Relaxed structures: Si4C

One point defect at a time was put into Si4C: C vacancy; Si vacancy (site 2 of 5). The perfect cell has 40 atoms. Its lattice was held, and the atoms relaxed.

A neutral C vacancy in Si4C (C2), 40-atom cell, relaxed in r2SCAN:
39
Lattice="5.6152 4.9952 5.4751 -5.6152 4.9952 -5.4751 -5.6712 -4.9952 5.5306" pbc="T T T"
Si -3.632 4.654 -1.132
Si -1.628 0.737 -0.578
Si -7.278 3.263 -0.56
Si -1.69 5.719 -0.4
Si -5.805 1.505 -0.173
Si -0.024 4.114 0.056
Si -9.621 0.718 0.605
Si -4.148 3.102 0.57
Si -7.432 -0.067 0.97
Si -2.058 2.199 1.144
Si -2.113 7.308 1.236
C -0.47 3.176 1.689
C -0.492 8.262 1.686
Si 0.897 7.027 2.246
Si 0.896 1.937 2.357
Si -4.794 4.435 2.367
Si -4.945 -0.356 2.567
Si -8.387 -1.609 2.662
Si -2.845 0.749 2.754
Si -2.855 5.73 2.783
Si -0.873 4.45 3.091
Si -0.882 -0.484 3.157
Si -6.383 1.831 3.368
C 0.478 5.726 3.65
C 0.47 0.734 3.84
C -5.231 -1.751 3.895
C -5.15 3.232 3.902
Si 1.992 4.7 4.308
Si -3.677 -2.756 4.382
Si -3.589 2.225 4.371
Si -1.602 3.228 4.922
Si -0.007 1.637 5.537
Si -5.661 4.156 5.538
Si -4.034 0.712 6.056
Si 1.465 3.381 6.145
Si -2.042 -0.318 6.712
C -0.503 0.725 7.215
Si -2.772 -1.866 8.3
Si -0.936 2.004 8.653

A neutral Si vacancy (site 2 of 5) in Si4C (C2), 40-atom cell, relaxed in r2SCAN (doubtful: the result may have an error that comes from the set-up or the analysis):
39
Lattice="5.6152 4.9952 5.4751 -5.6152 4.9952 -5.4751 -5.6712 -4.9952 5.5306" pbc="T T T"
Si -3.559 4.734 -1.274
Si -1.664 0.825 -0.604
Si -1.586 5.73 -0.564
Si -7.242 3.202 -0.486
Si -0.021 4.094 0.041
Si -0.042 9.161 -0.032
Si -5.641 1.591 0.094
Si -4.022 3.248 0.482
Si -9.587 0.485 0.773
Si -2.054 2.227 1.196
Si -2.055 7.201 1.161
C -0.532 8.242 1.666
C -5.893 0.814 1.794
C -0.496 3.201 1.759
Si -8.487 -1.468 2.309
Si -4.787 4.491 2.326
Si 0.857 7.026 2.309
Si -4.774 -0.522 2.426
Si 0.866 1.944 2.356
Si -2.797 0.733 2.807
Si -2.842 5.73 2.766
Si -0.876 -0.537 3.183
Si -6.487 1.95 3.152
Si -0.91 4.492 3.253
C 0.462 0.74 3.827
C -5.205 3.264 3.811
C 0.454 5.759 3.82
C -5.174 -1.825 3.904
Si 1.989 4.718 4.324
Si -3.703 2.227 4.368
Si -3.604 -2.896 4.462
Si -1.759 3.212 5.108
Si -0.041 1.633 5.516
Si -4.095 0.717 6.079
Si 1.574 3.245 6.067
Si -2.074 -0.272 6.677
C -0.521 0.755 7.192
Si -2.855 -1.784 8.274
Si -0.956 2.081 8.566
